Relaxed structures: La3InN

In La3InN, every In atom was replaced by Al or Sc. Each began in the structure of La3InN, and the atoms and the lattice relaxed within its symmetry.

La3InN (Pm-3m), relaxed in r2SCAN (VASP):
{"group": "Pm-3m", "cell": {"a": 5.136}, "sites": [["In", "1a", 0, 0, 0], ["La", "3c", 0, 0.5, 0.5], ["N", "1b", 0.5, 0.5, 0.5]]}

La3InN (Pm-3m), relaxed in RPBE (SIESTA):
{"group": "Pm-3m", "cell": {"a": 5.197}, "sites": [["In", "1a", 0, 0, 0], ["La", "3c", 0, 0.5, 0.5], ["N", "1b", 0.5, 0.5, 0.5]]}

La3AlN (Pm-3m), relaxed in RPBE (SIESTA):
{"group": "Pm-3m", "cell": {"a": 5.147}, "sites": [["Al", "1a", 0, 0, 0], ["La", "3c", 0, 0.5, 0.5], ["N", "1b", 0.5, 0.5, 0.5]]}

La3ScN (Pm-3m), relaxed in r2SCAN (VASP):
{"group": "Pm-3m", "cell": {"a": 5.179}, "sites": [["La", "3c", 0, 0.5, 0.5], ["N", "1b", 0.5, 0.5, 0.5], ["Sc", "1a", 0, 0, 0]]}

La3ScN (Pm-3m), relaxed in RPBE (SIESTA):
{"group": "Pm-3m", "cell": {"a": 5.234}, "sites": [["La", "3c", 0, 0.5, 0.5], ["N", "1b", 0.5, 0.5, 0.5], ["Sc", "1a", 0, 0, 0]]}

La3AlN (Pm-3m), held on the lattice of La3InN, relaxed in r2SCAN (VASP):
{"group": "Pm-3m", "cell": {"a": 5.136}, "sites": [["Al", "1a", 0, 0, 0], ["La", "3c", 0, 0.5, 0.5], ["N", "1b", 0.5, 0.5, 0.5]]}

La3AlN (Pm-3m), held on the lattice of La3InN, relaxed in RPBE (SIESTA):
{"group": "Pm-3m", "cell": {"a": 5.197}, "sites": [["Al", "1a", 0, 0, 0], ["La", "3c", 0, 0.5, 0.5], ["N", "1b", 0.5, 0.5, 0.5]]}
